Relaxed structures: Sr2RuRhO6

One point defect at a time was put into Sr2RuRhO6: O vacancy; H interstitial. The perfect cell has 30 atoms. Its lattice was held, and the atoms relaxed.

A neutral O vacancy in Sr2RuRhO6 (R-3), 30-atom cell, spin-polarized, relaxed in r2SCAN:
29
Lattice="-5.6177 0 0 2.8088 -4.8651 0 0 0 13.3268" pbc="T T T"
Sr 0.015 -3.248 1.106
O -4.313 -1.146 1.089
O -1.582 -0.537 1.122
O -2.453 -3.237 1.15
Ru -2.787 -1.629 2.214
Sr 2.8 -4.85 3.284
O -1.241 -2.105 3.32
O -3.141 -0.026 3.289
O -3.999 -2.665 3.37
Rh -0.039 -3.265 4.463
O -1.683 -3.829 5.433
Sr -2.922 -1.671 5.489
O 1.153 -4.429 5.663
O 0.151 -1.705 5.755
Ru -0.051 -0.002 6.69
O -3.148 -3.254 7.74
Sr -0.021 -3.243 7.788
O -4.18 -0.515 7.827
Rh -2.735 -1.564 8.82
O 0.449 -4.756 9.895
O -1.406 -2.673 9.881
Sr -2.72 -4.785 10.076
O -4.362 -2.088 10.124
Ru 0.061 -3.222 11.076
O -1.224 -4.333 12.134
O 1.561 -3.758 12.216
Sr -2.791 -1.612 12.211
O -0.352 -1.701 12.256
Rh -5.59 -0.016 13.317

A neutral O vacancy in Sr2RuRhO6 (R-3), 30-atom cell, spin-polarized, relaxed in PBEsol:
29
Lattice="-5.592 0 0 2.796 -4.8428 0 0 0 13.2046" pbc="T T T"
O -2.448 -3.241 1.134
Sr -0.006 -3.243 1.106
O -4.339 -1.155 1.11
O -1.614 -0.526 1.09
Ru -2.785 -1.633 2.203
Sr 2.787 -4.837 3.213
O -1.203 -2.094 3.27
O -3.135 -0.039 3.296
O -3.974 -2.693 3.376
Rh -0.027 -3.258 4.45
O -1.747 -3.8 5.302
Sr -2.903 -1.636 5.448
O 1.121 -4.397 5.69
O 0.143 -1.704 5.73
Ru -2.792 -4.802 6.595
O -3.055 -3.209 7.669
O -4.016 -0.47 7.665
Sr 0.045 -3.18 7.774
Rh -2.672 -1.533 8.708
O 0.442 -4.745 9.801
O -1.462 -2.651 9.837
Sr -2.713 -4.758 9.97
O 1.174 -2.084 9.973
Ru 0.039 -3.215 10.984
O -1.23 -4.358 12.038
O 1.573 -3.742 12.084
Sr -2.792 -1.62 12.083
O -0.374 -1.721 12.179
Rh 0.011 -0.032 13.198

A neutral H interstitial in Sr2RuRhO6 (R-3), 30-atom cell, spin-polarized, relaxed in r2SCAN:
31
Lattice="-5.6177 0 0 2.8088 -4.8651 0 0 0 13.3268" pbc="T T T"
Sr 0.066 -3.308 1.019
O -1.565 -0.563 1.042
O -2.443 -3.249 1.08
O -4.277 -1.169 1.192
Ru -2.663 -1.671 2.216
O -1.021 -2.246 3.056
Sr -5.493 -0.144 3.12
O -2.921 -0.107 3.385
O -3.662 -2.77 3.559
Rh 0.154 -3.194 4.402
H -2.294 -3.343 4.655
O -1.662 -3.651 5.337
O 0.255 -1.416 5.409
Sr -2.878 -1.406 5.698
O 1.105 -4.212 5.817
Ru 2.767 -4.82 6.679
O -3.965 -0.456 7.686
O -3.029 -3.237 7.772
Sr 0.07 -3.195 7.864
O -1.074 -1.078 7.879
Rh -2.757 -1.58 8.888
Sr -2.735 -4.848 9.993
O 0.401 -4.789 9.959
O -4.361 -2.134 10.026
O -1.494 -2.72 10.062
Ru 0.07 -3.258 11.098
O 1.66 -3.804 12.148
O -1.104 -4.388 12.203
Sr -2.729 -1.67 12.193
O -0.253 -1.738 12.268
Rh -5.536 -0.055 13.302

A neutral H interstitial in Sr2RuRhO6 (R-3), 30-atom cell, spin-polarized, relaxed in PBEsol:
31
Lattice="-5.592 0 0 2.796 -4.8428 0 0 0 13.2046" pbc="T T T"
Sr 0.072 -3.292 1.001
O -1.561 -0.535 1.024
O -2.406 -3.241 1.062
O -4.268 -1.189 1.178
Ru -2.633 -1.67 2.207
O -0.955 -2.239 3.012
Sr -5.437 -0.151 3.073
O -2.91 -0.119 3.391
O -3.611 -2.785 3.572
Rh 0.148 -3.182 4.371
H -2.37 -3.313 4.588
O -1.696 -3.613 5.281
O 0.266 -1.4 5.344
Sr -2.864 -1.388 5.646
O 1.105 -4.185 5.776
Ru 2.751 -4.798 6.616
O -3.958 -0.445 7.604
O -3.03 -3.237 7.74
Sr 0.069 -3.184 7.811
O -1.081 -1.103 7.778
Rh -2.75 -1.571 8.807
O 0.419 -4.752 9.826
Sr -2.727 -4.815 9.913
O -4.345 -2.084 9.934
O -1.512 -2.704 9.969
Ru 0.072 -3.241 11
O 1.669 -3.78 12.027
O -1.096 -4.396 12.072
Sr -2.715 -1.668 12.098
O -0.27 -1.73 12.169
Rh -5.5 -0.061 13.183
